Relaxed structures: HfTiO4

Hydrostatic pressure was applied to HfTiO4. The atoms and the lattice relaxed at each pressure.

HfTiO4 (P-4m2), at 5 GPa, relaxed in PBE (VASP):
{"group": "P-4m2", "cell": {"a": 3.479, "c": 5.144}, "sites": [["Hf", "1c", 0.5, 0.5, 0.5], ["O", "2g", 0, 0.5, 0.1748], ["O", "2g", 0, 0.5, 0.6942], ["Ti", "1a", 0, 0, 0]]}

HfTiO4 (P-4m2), at 10 GPa, relaxed in PBE (VASP):
{"group": "P-4m2", "cell": {"a": 3.459, "c": 5.076}, "sites": [["Hf", "1c", 0.5, 0.5, 0.5], ["O", "2g", 0, 0.5, 0.1795], ["O", "2g", 0, 0.5, 0.699], ["Ti", "1a", 0, 0, 0]]}

HfTiO4 (P-4m2), at 20 GPa, relaxed in PBE (VASP):
{"group": "P-4m2", "cell": {"a": 3.422, "c": 4.974}, "sites": [["Hf", "1c", 0.5, 0.5, 0.5], ["O", "2g", 0, 0.5, 0.1868], ["O", "2g", 0, 0.5, 0.7068], ["Ti", "1a", 0, 0, 0]]}
